Relaxed structures: MgCdSn2O4

Hydrostatic pressure was applied to MgCdSn2O4. The atoms and the lattice relaxed at each pressure.

MgCdSn2O4 (Pm), unstable to distortion according to a learned potential, relaxed in PBE+D3(BJ) (VASP):
{"group": "Pm", "cell": {"a": 5.048, "b": 3.517, "c": 7.618, "beta": 102.08}, "sites": [["Cd", "1b", 0.8432, 0.5, 0.0559], ["Mg", "1a", 0.851, 0, 0.7207], ["O", "1a", 0.0947, 0, 0.9668], ["O", "1a", 0.5337, 0, 0.4876], ["O", "1b", 0.2419, 0.5, 0.2621], ["O", "1b", 0.685, 0.5, 0.7615], ["Sn", "1a", 0.4268, 0, 0.1805], ["Sn", "1b", 0.3235, 0.5, 0.5649]]}

MgCdSn2O4 (Pm), at 4 GPa, relaxed in PBE+D3(BJ) (VASP):
{"group": "Pm", "cell": {"a": 4.947, "b": 3.41, "c": 7.417, "beta": 99.87}, "sites": [["Cd", "1b", 0.8425, 0.5, 0.0591], ["Mg", "1a", 0.8561, 0, 0.7154], ["O", "1a", 0.1082, 0, 0.9575], ["O", "1a", 0.5394, 0, 0.486], ["O", "1b", 0.2295, 0.5, 0.2655], ["O", "1b", 0.6779, 0.5, 0.7659], ["Sn", "1a", 0.4271, 0, 0.1772], ["Sn", "1b", 0.3192, 0.5, 0.5733]]}

MgCdSn2O4 (Pm), at 8 GPa, relaxed in PBE+D3(BJ) (VASP):
{"group": "Pm", "cell": {"a": 4.913, "b": 3.334, "c": 7.197, "beta": 97.73}, "sites": [["Cd", "1b", 0.8475, 0.5, 0.0642], ["Mg", "1a", 0.8543, 0, 0.7101], ["O", "1a", 0.1184, 0, 0.9478], ["O", "1a", 0.5424, 0, 0.4846], ["O", "1b", 0.2228, 0.5, 0.2677], ["O", "1b", 0.6713, 0.5, 0.771], ["Sn", "1a", 0.4268, 0, 0.1721], ["Sn", "1b", 0.3163, 0.5, 0.5824]]}

MgCdSn2O4 (Pm), at 12 GPa, relaxed in PBE+D3(BJ) (VASP):
{"group": "Pm", "cell": {"a": 4.907, "b": 3.277, "c": 6.966, "beta": 95.46}, "sites": [["Cd", "1b", 0.8547, 0.5, 0.0705], ["Mg", "1a", 0.8494, 0, 0.7045], ["O", "1a", 0.127, 0, 0.9374], ["O", "1a", 0.5438, 0, 0.4833], ["O", "1b", 0.2195, 0.5, 0.2691], ["O", "1b", 0.6648, 0.5, 0.777], ["Sn", "1a", 0.4271, 0, 0.1658], ["Sn", "1b", 0.3137, 0.5, 0.5925]]}
